Relaxed structures: K8SeS3

In K8SeS3, every S atom was replaced by O or Te. Each began in the structure of K8SeS3, and the atoms and the lattice relaxed within its symmetry.

K8SeS3 (Pm-3m), relaxed in PBE+D3(BJ) (CP2K):
{"group": "Pm-3m", "cell": {"a": 7.404}, "sites": [["K", "8g", 0.2535, 0.2535, 0.2535], ["S", "3c", 0, 0.5, 0.5], ["Se", "1a", 0, 0, 0]]}

K8SeO3 (Pm-3m), unstable to distortion according to a learned potential, relaxed in PBE+D3(BJ) (CP2K):
{"group": "Pm-3m", "cell": {"a": 6.712}, "sites": [["K", "8g", 0.2647, 0.2647, 0.2647], ["O", "3c", 0, 0.5, 0.5], ["Se", "1a", 0, 0, 0]]}

K8Te3Se (Pm-3m), relaxed in PBE+D3(BJ) (CP2K):
{"group": "Pm-3m", "cell": {"a": 7.968}, "sites": [["K", "8g", 0.244, 0.244, 0.244], ["Se", "1a", 0, 0, 0], ["Te", "3c", 0, 0.5, 0.5]]}
